Relaxed structures: PdCu

In PdCu, one Pd atom in 16 was replaced by Er or Lu. All runs used one cell of 32 atoms, in which the atoms and the lattice relaxed.

Lu substituting for Pd in PdCu (Pm-3m), 1 in 16, relaxed in r2SCAN (our DFT code):
{"group": "Fm-3m", "cell": {"a": 11.994}, "sites": [["Cu", "32f", 0.1246, 0.1246, 0.3754], ["Cu", "32f", 0.1299, 0.1299, 0.1299], ["Lu", "4a", 0, 0, 0], ["Pd", "4b", 0, 0, 0.5], ["Pd", "8c", 0.25, 0.25, 0.25], ["Pd", "24d", 0, 0.25, 0.25], ["Pd", "24e", 0, 0, 0.2464]]}

Lu substituting for Pd in PdCu (Pm-3m), 1 in 16, relaxed in PBEsol (our DFT code):
{"group": "Fm-3m", "cell": {"a": 11.921}, "sites": [["Cu", "32f", 0.1246, 0.1246, 0.3754], ["Cu", "32f", 0.1296, 0.1296, 0.1296], ["Lu", "4a", 0, 0, 0], ["Pd", "4b", 0, 0, 0.5], ["Pd", "8c", 0.25, 0.25, 0.25], ["Pd", "24d", 0, 0.25, 0.25], ["Pd", "24e", 0, 0, 0.247]]}

Lu substituting for Pd in PdCu (Pm-3m), 1 in 16, relaxed in OFR2 (VASP):
{"group": "Fm-3m", "cell": {"a": 11.931}, "sites": [["Cu", "32f", 0.1246, 0.1246, 0.3754], ["Cu", "32f", 0.1298, 0.1298, 0.1298], ["Lu", "4a", 0, 0, 0], ["Pd", "4b", 0, 0, 0.5], ["Pd", "8c", 0.25, 0.25, 0.25], ["Pd", "24d", 0, 0.25, 0.25], ["Pd", "24e", 0, 0, 0.2467]]}

Lu substituting for Pd in PdCu (Pm-3m), 1 in 16, relaxed in r2SCAN+SOC (our DFT code):
{"group": "Fm-3m", "cell": {"a": 11.992}, "sites": [["Cu", "32f", 0.1246, 0.1246, 0.3754], ["Cu", "32f", 0.1299, 0.1299, 0.1299], ["Lu", "4a", 0, 0, 0], ["Pd", "4b", 0, 0, 0.5], ["Pd", "8c", 0.25, 0.25, 0.25], ["Pd", "24d", 0, 0.25, 0.25], ["Pd", "24e", 0, 0, 0.2463]]}

Lu substituting for Pd in PdCu (Pm-3m), 1 in 16, relaxed in HSE06 (our DFT code):
{"group": "Fm-3m", "cell": {"a": 12.082}, "sites": [["Cu", "32f", 0.1246, 0.1246, 0.3754], ["Cu", "32f", 0.1305, 0.1305, 0.1305], ["Lu", "4a", 0, 0, 0], ["Pd", "4b", 0, 0, 0.5], ["Pd", "8c", 0.25, 0.25, 0.25], ["Pd", "24d", 0, 0.25, 0.25], ["Pd", "24e", 0, 0, 0.245]]}
